Relaxed structures: ScGa3Al3N7

One point defect at a time was put into ScGa3Al3N7: N vacancy (site 5 of 7); Al vacancy (site 3 of 3); H interstitial. The perfect cell has 42 atoms. Its lattice was held, and the atoms relaxed.

A neutral N vacancy (site 5 of 7) in ScGa3Al3N7 (Cm), 42-atom cell, spin-polarized, relaxed in r2SCAN:
41
Lattice="5.2701 -4.7626 0.011 -5.2701 -4.7626 -0.011 0.9383 0 -9.5002" pbc="T T T"
N 0.555 -4.763 -8.453
N 0.565 -7.95 -8.422
N 0.565 -1.575 -8.422
Sc -1.495 -4.763 -8.179
Sc 3.77 -6.267 -8.066
Sc 3.77 -3.259 -8.066
N -2.005 -6.384 -7.02
N -2.005 -3.141 -7.02
Al 1.407 -7.947 -6.715
Al 1.376 -4.763 -6.746
Al 1.407 -1.578 -6.715
N 0.968 -6.342 -5.755
N 0.968 -3.183 -5.755
N -4.261 -4.763 -5.739
Ga 4.267 -4.763 -5.508
Ga -0.976 -6.354 -5.367
Ga -0.976 -3.171 -5.367
N 3.783 -6.335 -4.375
N -1.481 -4.763 -4.362
N 3.783 -3.19 -4.375
Al 1.906 -6.342 -4.081
Al -3.367 -4.763 -4.076
Al 1.906 -3.183 -4.081
N 1.465 -7.927 -3.111
N 1.463 -4.763 -3.105
N 1.465 -1.598 -3.111
Ga -0.47 -7.948 -2.723
Ga -0.466 -4.763 -2.696
Ga -0.47 -1.577 -2.723
N -0.992 -6.358 -1.688
N 4.271 -4.763 -1.679
N -0.992 -3.167 -1.688
Al -2.882 -6.362 -1.456
Al -2.882 -3.163 -1.456
Al 2.383 -4.763 -1.438
N 1.937 -6.347 -0.482
N -3.354 -4.763 -0.548
N 1.937 -3.179 -0.482
Ga 0.038 -6.366 -0.019
Ga -5.236 -4.763 -0.04
Ga 0.038 -3.159 -0.019

A neutral N vacancy (site 5 of 7) in ScGa3Al3N7 (Cm), 42-atom cell, spin-polarized, relaxed in PBEsol:
41
Lattice="5.2687 -4.763 0.0129 -5.2687 -4.763 -0.0129 0.9346 0 -9.4998" pbc="T T T"
N 0.549 -4.763 -8.452
N 0.55 -7.95 -8.424
N 0.55 -1.576 -8.424
Sc -1.495 -4.763 -8.178
Sc 3.766 -6.272 -8.069
Sc 3.766 -3.254 -8.069
N -2.004 -6.384 -7.029
N -2.004 -3.142 -7.029
Al 1.401 -7.947 -6.718
Al 1.389 -4.763 -6.748
Al 1.401 -1.579 -6.718
N 0.965 -6.342 -5.755
N 0.965 -3.184 -5.755
N -4.268 -4.763 -5.743
Ga 4.259 -4.763 -5.51
Ga -0.975 -6.355 -5.372
Ga -0.975 -3.171 -5.372
N 3.783 -6.335 -4.376
N -1.479 -4.763 -4.365
N 3.783 -3.191 -4.376
Al 1.904 -6.343 -4.08
Al -3.368 -4.763 -4.078
Al 1.904 -3.183 -4.08
N 1.463 -7.928 -3.108
N 1.461 -4.763 -3.102
N 1.463 -1.598 -3.108
Ga -0.471 -7.949 -2.723
Ga -0.466 -4.763 -2.697
Ga -0.471 -1.577 -2.723
N -0.988 -6.359 -1.688
N 4.272 -4.763 -1.678
N -0.988 -3.167 -1.688
Al -2.881 -6.362 -1.453
Al -2.881 -3.164 -1.453
Al 2.383 -4.763 -1.433
N 1.939 -6.348 -0.47
N -3.352 -4.763 -0.537
N 1.939 -3.178 -0.47
Ga 0.036 -6.365 -0.016
Ga -5.238 -4.763 -0.038
Ga 0.036 -3.161 -0.016

A neutral Al vacancy (site 3 of 3) in ScGa3Al3N7 (Cm), 42-atom cell, spin-polarized, relaxed in r2SCAN:
41
Lattice="5.2701 -4.7626 0.011 -5.2701 -4.7626 -0.011 0.9383 0 -9.5002" pbc="T T T"
Ga -4.243 -4.763 -9.462
N 0.6 -7.941 -8.412
N 0.593 -4.763 -8.428
N 0.6 -1.584 -8.412
Sc 3.806 -6.336 -8.154
Sc -1.466 -4.763 -8.166
Sc 3.806 -3.189 -8.154
N -2.003 -6.353 -6.999
N 3.252 -4.763 -6.975
N -2.003 -3.172 -6.999
Al 1.417 -7.937 -6.71
Al 1.408 -4.763 -6.711
Al 1.417 -1.588 -6.71
N -4.329 -4.763 -5.761
N 0.945 -6.353 -5.748
N 0.945 -3.172 -5.748
Ga -0.979 -6.347 -5.365
Ga -0.979 -3.178 -5.365
Ga 4.286 -4.763 -5.349
N -1.514 -4.763 -4.362
N 3.775 -6.35 -4.339
N 3.775 -3.175 -4.339
Al 1.903 -6.375 -4.092
Al -3.393 -4.763 -4.109
Al 1.903 -3.15 -4.092
N 1.314 -4.763 -3.319
N 1.457 -7.94 -3.14
N 1.457 -1.585 -3.14
Ga -0.473 -7.905 -2.711
Ga -0.502 -4.763 -2.69
Ga -0.473 -1.621 -2.711
N -1.005 -6.346 -1.686
N 4.561 -4.763 -1.684
N -1.005 -3.18 -1.686
Al -2.889 -6.333 -1.503
Al -2.889 -3.192 -1.503
N -3.323 -4.763 -0.545
N 1.86 -6.543 -0.426
N 1.86 -2.982 -0.426
Ga 0.022 -6.345 -0.021
Ga 0.022 -3.181 -0.021

A neutral Al vacancy (site 3 of 3) in ScGa3Al3N7 (Cm), 42-atom cell, spin-polarized, relaxed in PBEsol (doubtful):
41
Lattice="5.2687 -4.763 0.0129 -5.2687 -4.763 -0.0129 0.9346 0 -9.4998" pbc="T T T"
Ga -4.25 -4.763 -9.457
N 0.583 -7.944 -8.41
N 0.576 -4.763 -8.43
N 0.583 -1.582 -8.41
Sc 3.793 -6.34 -8.156
Sc -1.473 -4.763 -8.168
Sc 3.793 -3.186 -8.156
N -2.001 -6.352 -7.004
N 3.25 -4.763 -6.983
N -2.001 -3.174 -7.004
Al 1.413 -7.939 -6.71
Al 1.401 -4.763 -6.714
Al 1.413 -1.587 -6.71
N 0.939 -6.353 -5.751
N -4.332 -4.763 -5.763
N 0.939 -3.173 -5.751
Ga -0.981 -6.348 -5.366
Ga 4.282 -4.763 -5.353
Ga -0.981 -3.178 -5.366
N -1.512 -4.763 -4.365
N 3.777 -6.35 -4.338
N 3.777 -3.176 -4.338
Al 1.899 -6.365 -4.089
Al -3.393 -4.763 -4.11
Al 1.899 -3.161 -4.089
N 1.315 -4.763 -3.308
N 1.459 -7.939 -3.143
N 1.459 -1.587 -3.143
Ga -0.468 -7.906 -2.711
Ga -0.492 -4.763 -2.692
Ga -0.468 -1.62 -2.711
N -1.003 -6.347 -1.686
N 4.594 -4.763 -1.685
N -1.003 -3.179 -1.686
Al -2.889 -6.342 -1.502
Al -2.889 -3.184 -1.502
N -3.322 -4.763 -0.54
N 1.859 -6.541 -0.416
N 1.859 -2.985 -0.416
Ga 0.022 -6.347 -0.019
Ga 0.022 -3.179 -0.019

A neutral H interstitial in ScGa3Al3N7 (Cm), 42-atom cell, relaxed in r2SCAN:
43
Lattice="5.2701 -4.7626 0.011 -5.2701 -4.7626 -0.011 0.9383 0 -9.5002" pbc="T T T"
Ga -4.283 -4.754 -9.501
H 1.774 -4.754 -8.604
N 0.6 -7.947 -8.396
N 0.767 -4.754 -8.425
N 0.6 -1.562 -8.396
Sc -1.382 -4.754 -8.171
Sc 3.801 -6.365 -8.14
Sc 3.801 -3.143 -8.14
N -2.003 -6.313 -6.993
N 3.238 -4.754 -6.984
N -2.003 -3.195 -6.993
Al 1.42 -7.944 -6.688
Al 1.42 -1.565 -6.688
Al 1.43 -4.754 -6.553
N 0.932 -6.357 -5.704
N -4.337 -4.754 -5.727
N 0.932 -3.151 -5.704
Ga -1.007 -6.343 -5.339
Ga 4.276 -4.754 -5.344
Ga -1.007 -3.166 -5.339
N 3.744 -6.336 -4.334
N -1.519 -4.754 -4.335
N 3.744 -3.173 -4.334
Al -3.399 -4.754 -4.064
Al 1.869 -6.353 -4.04
Al 1.869 -3.156 -4.04
N 1.432 -7.936 -3.085
N 1.436 -4.754 -3.097
N 1.432 -1.572 -3.085
Ga -0.497 -7.947 -2.702
Ga -0.488 -4.754 -2.694
Ga -0.497 -1.561 -2.702
N -1.03 -6.35 -1.694
N -1.03 -3.159 -1.694
N 4.251 -4.754 -1.638
Al -2.912 -6.34 -1.438
Al 2.355 -4.754 -1.439
Al -2.912 -3.169 -1.438
N 1.88 -6.338 -0.511
N -3.348 -4.754 -0.505
N 1.88 -3.171 -0.511
Ga -0.004 -6.472 -0.076
Ga -0.004 -3.037 -0.076

A neutral H interstitial in ScGa3Al3N7 (Cm), 42-atom cell, relaxed in PBEsol:
43
Lattice="5.2687 -4.763 0.0129 -5.2687 -4.763 -0.0129 0.9346 0 -9.4998" pbc="T T T"
Ga -4.29 -4.755 -9.5
H 1.787 -4.755 -8.609
N 0.583 -7.946 -8.398
N 0.76 -4.755 -8.433
N 0.583 -1.563 -8.398
Sc -1.375 -4.755 -8.168
Sc 3.795 -6.361 -8.137
Sc 3.795 -3.148 -8.137
N -2 -6.312 -7.005
N 3.232 -4.755 -6.991
N -2 -3.198 -7.005
Al 1.416 -7.945 -6.691
Al 1.416 -1.565 -6.691
Al 1.421 -4.755 -6.552
N 0.926 -6.361 -5.704
N -4.34 -4.755 -5.731
N 0.926 -3.148 -5.704
Ga -1.01 -6.344 -5.344
Ga 4.272 -4.755 -5.346
Ga -1.01 -3.166 -5.344
N 3.744 -6.337 -4.336
N -1.517 -4.755 -4.339
N 3.744 -3.173 -4.336
Al -3.399 -4.755 -4.066
Al 1.867 -6.354 -4.038
Al 1.867 -3.156 -4.038
N 1.43 -7.938 -3.08
N 1.433 -4.755 -3.091
N 1.43 -1.572 -3.08
Ga -0.497 -7.948 -2.703
Ga -0.489 -4.755 -2.695
Ga -0.497 -1.561 -2.703
N -1.029 -6.35 -1.696
N -1.029 -3.159 -1.696
N 4.254 -4.755 -1.637
Al -2.912 -6.339 -1.434
Al 2.357 -4.755 -1.432
Al -2.912 -3.17 -1.434
N 1.882 -6.339 -0.496
N -3.341 -4.755 -0.485
N 1.882 -3.171 -0.496
Ga -0.005 -6.474 -0.078
Ga -0.005 -3.035 -0.078
